Relaxed structures: CrMn2Si

Films of CrMn2Si with (110) faces were cut to different thicknesses. Each has the bulk's composition, and bare surfaces. Indices refer to the conventional cell of the ordered crystal (Fm-3m). The in-plane lattice was held at the bulk's, and all atoms relaxed.

CrMn2Si (Fm-3m), relaxed in PBEsol:
{"group": "Fm-3m", "cell": {"a": 5.535}, "sites": [["Cr", "4a", 0, 0, 0], ["Mn", "8c", 0.25, 0.25, 0.25], ["Si", "4b", 0, 0, 0.5]]}

The (110) surface of CrMn2Si (Fm-3m), 3.9 Å film, spin-polarized, relaxed in PBEsol (doubtful):
8
Lattice="3.9138 0 0 0 5.535 0 0 0 14.9569" pbc="T T F"
Si 1.957 0 6.326
Mn 0 1.372 6.525
Mn 0 4.163 6.525
Cr 1.957 2.767 6.627
Cr 0 0 8.33
Mn 1.957 1.396 8.432
Mn 1.957 4.139 8.432
Si 0 2.767 8.631

The (110) surface of CrMn2Si (Fm-3m), 5.9 Å film, spin-polarized, relaxed in PBEsol (doubtful):
12
Lattice="3.9138 0 0 0 5.535 0 0 0 16.9138" pbc="T T F"
Si 1.957 0 6.305
Mn 0 1.359 6.525
Mn 0 4.176 6.525
Cr 1.957 2.767 6.583
Cr 0 0 8.457
Mn 1.957 1.358 8.457
Si 0 2.767 8.457
Mn 1.957 4.177 8.457
Cr 1.957 2.767 10.331
Mn 0 1.359 10.389
Mn 0 4.176 10.389
Si 1.957 0 10.609

The (110) surface of CrMn2Si (Fm-3m), 7.8 Å film, spin-polarized, relaxed in PBEsol (doubtful):
16
Lattice="3.9138 0 0 0 5.535 0 0 0 18.8708" pbc="T T F"
Si 1.957 0 6.328
Mn 0 1.36 6.501
Mn 0 4.175 6.501
Cr 1.957 2.767 6.557
Cr 0 0 8.421
Mn 1.957 1.378 8.439
Mn 1.957 4.157 8.439
Si 0 2.767 8.456
Si 1.957 0 10.415
Mn 0 1.39 10.432
Cr 1.957 2.767 10.449
Mn 0 4.145 10.432
Cr 0 0 12.314
Mn 1.957 1.408 12.37
Mn 1.957 4.127 12.37
Si 0 2.767 12.542

The (110) surface of CrMn2Si (Fm-3m), 9.8 Å film, spin-polarized, relaxed in PBEsol (doubtful):
20
Lattice="3.9138 0 0 0 5.535 0 0 0 20.8277" pbc="T T F"
Si 1.957 0 6.347
Mn 0 1.367 6.498
Mn 0 4.168 6.498
Cr 1.957 2.767 6.569
Cr 0 0 8.441
Mn 1.957 1.376 8.434
Mn 1.957 4.159 8.434
Si 0 2.767 8.473
Si 1.957 0 10.414
Mn 0 1.377 10.414
Cr 1.957 2.767 10.414
Mn 0 4.158 10.414
Cr 0 0 12.387
Mn 1.957 1.376 12.393
Si 0 2.767 12.355
Mn 1.957 4.159 12.393
Mn 0 1.367 14.33
Cr 1.957 2.767 14.259
Mn 0 4.168 14.33
Si 1.957 0 14.481
